Crystal record: Sr2Mn2O5 (Pbam)

The starting structure is Materials Project mp-18798.

Method
VASP relaxed the atoms and the lattice in PBE+U, with PBE PAW potentials (O, Mn_pv, Sr_sv), a 520 eV cutoff, Gaussian smearing of 0.05 eV, U = 3.9 eV on Mn d and 4×2×6 k-points along the computed cell's own vectors. r2SCAN was run once at that geometry, with no U, from the same starting spins. The spins are collinear and spin–orbit coupling is left out, so no moment has an orbital part. An atom's moment is the part within a sphere round it, so the atoms' moments needn't add up to the cell's. In a test, such moments on V to Ni lay typically 0.2 to 0.4 μB from measured ordered moments. In a test, a search of spin orders like the one below ended with antiparallel spins for three in four known antiferromagnets, and with parallel ones for seven in eight ferromagnets.

Computing times, on virtual CPUs of a shared server
Method | k-points | Work | Runs | Total CPU time
PBE+U (VASP) | 4×2×6 | 1 cell of 18 atoms, relaxed | 4 | 75 min
r2SCAN (VASP) | 4×2×6 | 1 cell of 18 atoms, fixed geometry | 1 | 43 min
A total includes any relaxation, mostly from another method's geometry, and further runs for band edges, spin states, other properties or references, whose cells and meshes can differ.

The PBE+U formation energy is against the pure elements, each relaxed by the same method but with no U on Mn. It includes the fitted corrections of Wang et al. (2021) that the Materials Project uses: −0.687 eV for each O and −1.668 eV for each Mn. In a test on known compounds, such values lay typically 0.05 eV per atom from measured enthalpies, and over 0.18 in one case of ten. It doesn't show whether the crystal is stable against other compounds.

Structure
The crystal is orthorhombic (Pbam). Its 18-atom cell in extended XYZ format, in Å:
18
Lattice="5.6228 0 0 0 11.014 0 0 0 3.8529" pbc="T T T"
O 0 5.507 1.926
O 2.811 0 1.926
O 2.641 8.028 1.926
O 2.982 2.986 1.926
O 5.452 8.493 1.926
O 0.17 2.521 1.926
O 3.957 6.596 0
O 1.666 4.418 0
O 4.477 1.089 0
O 1.146 9.925 0
Mn 4.165 6.868 1.926
Mn 1.457 4.146 1.926
Mn 1.354 9.653 1.926
Mn 4.269 1.361 1.926
Sr 4.017 9.545 0
Sr 1.606 1.469 0
Sr 1.205 6.976 0
Sr 4.417 4.038 0

Spin moments in μB, in the same order of atoms:
PBE+U: 0.00 0.00 0.01 0.01 0.01 0.01 −0.02 −0.02 −0.02 −0.02 3.84 3.84 3.84 3.84 0.00 0.00 0.00 0.00
r2SCAN: 0.06 0.06 0.06 0.06 0.06 0.06 0.03 0.03 0.03 0.03 3.68 3.68 3.68 3.68 0.00 0.00 0.00 0.00

Results
Property | Method and value
Net spin moment of the 18-atom cell | PBE+U gives 16.00 μB, r2SCAN gives 16.00 μB
Formation energy | PBE+U gives −2.575 eV/atom
Volume | PBE+U gives 13.26 Å³ per atom

In PBE+U the state given has parallel spins, and a gap at the computed k-points. Its spins started with sizes of 5 μB on Mn. The crystal was first relaxed from a start with parallel spins, and two other patterns of signs were then tried at that geometry. The first state is the one given. The nearest other had antiparallel spins that cancel, and lay 62 meV per atom of Mn above it. An order that wasn't tried may lie lower. The relaxation kept the symmetry of the atoms and their starting spins. Any distortions of under 0.02 Å were then averaged out.

Experiment
The measured lattice constant a is 5.523 Å (Caignaert et al., 1985), while PBE+U gives 5.623 Å. The measured lattice constant b is 10.761 Å (Caignaert et al., 1985), while PBE+U gives 11.014 Å. The measured lattice constant c is 3.811 Å (Caignaert et al., 1985), while PBE+U gives 3.853 Å. The measured ordered moment of Mn is 3.44 μB at 20 K (Mori et al., 2000; it includes the orbital moment), while PBE+U gives 3.84 μB.